Crystal record: Ti6V13Ga7 (R-3m)

The starting structure is that of MnGa (R-3m), with Mn replaced by V, and the Ga on one of its sites replaced by Ti.

VASP relaxed the atoms and the lattice in PBE, with PBE PAW potentials (Ti_pv, V_pv, Ga_d), a 520 eV cutoff, Gaussian smearing of 0.1 eV and 4×4×4 k-points along the computed cell's own vectors. The spins are collinear and spin–orbit coupling is left out, so no moment has an orbital part. An atom's moment is the part within a sphere round it, so the atoms' moments needn't add up to the cell's.

Computing times, on virtual CPUs of a shared Intel Xeon server
Method | k-points | Work | Runs | Total CPU time
PBE (VASP) | 4×4×4 | 1 cell of 26 atoms, relaxed | 5 | 9.7 h
A total includes any relaxation, mostly from another method's geometry, and further runs for band edges, spin states, other properties or references, whose cells and meshes can differ.

The PBE formation energy is against the pure elements, each relaxed by the same method, and has no fitted corrections. In a test on known compounds, such values lay typically 0.05 eV per atom from measured enthalpies, and over 0.18 in one case of ten. It doesn't show whether the crystal is stable against other compounds.

The crystal is trigonal (R-3m). Its 26-atom cell in JSON:
{"lattice_angstrom": [[6.535, 3.773, 2.6109], [-6.535, 3.773, 2.6109], [0.0, -7.546, 2.6109]], "species": ["Ti", "Ti", "Ti", "Ti", "Ti", "Ti", "V", "V", "V", "V", "V", "V", "V", "V", "V", "V", "V", "V", "V", "Ga", "Ga", "Ga", "Ga", "Ga", "Ga", "Ga"], "fractional": [[0.1445, 0.8555, 0.5], [0.1445, 0.5, 0.8555], [0.8555, 0.1445, 0.5], [0.5, 0.8555, 0.1445], [0.5, 0.1445, 0.8555], [0.8555, 0.5, 0.1445], [0.1655, 0.1655, 0.8287], [0.8181, 0.5868, 0.8181], [0.8181, 0.8181, 0.5868], [0.8345, 0.1713, 0.8345], [0.1819, 0.4132, 0.1819], [0.1819, 0.1819, 0.4132], [0.8287, 0.1655, 0.1655], [0.1713, 0.8345, 0.8345], [0.1655, 0.8287, 0.1655], [0.8345, 0.8345, 0.1713], [0.5868, 0.8181, 0.8181], [0.4132, 0.1819, 0.1819], [0.5, 0.5, 0.5], [0.5256, 0.1745, 0.5256], [0.5256, 0.5256, 0.1745], [0.4744, 0.8255, 0.4744], [0.1745, 0.5256, 0.5256], [0.4744, 0.4744, 0.8255], [0.8255, 0.4744, 0.4744], [0.0, 0.0, 0.0]]}

Spin moments in μB, in the same order of atoms:
PBE: 0.00 0.00 0.00 0.00 0.00 0.00 0.00 0.00 0.00 0.00 0.00 0.00 0.00 0.00 0.00 0.00 0.00 0.00 0.00 0.00 0.00 0.00 0.00 0.00 0.00 0.00

Property | Method and value
Net spin moment of the 26-atom cell | PBE gives 0.00 μB
Formation energy | PBE gives −0.087 eV/atom
Volume | PBE gives 14.86 Å³ per atom

In PBE the state given has no atom with a moment of 0.1 μB or more, and no gap or one of under 0.1 eV. Its spins started with sizes of 2.5 μB on V. The crystal was first relaxed from a start with parallel spins, and two other patterns of signs were then tried at that geometry. Both ended with much the same moments as the first. An order that wasn't tried may lie lower. The relaxation kept the symmetry of the atoms and their starting spins. Any distortions of under 0.02 Å were then averaged out.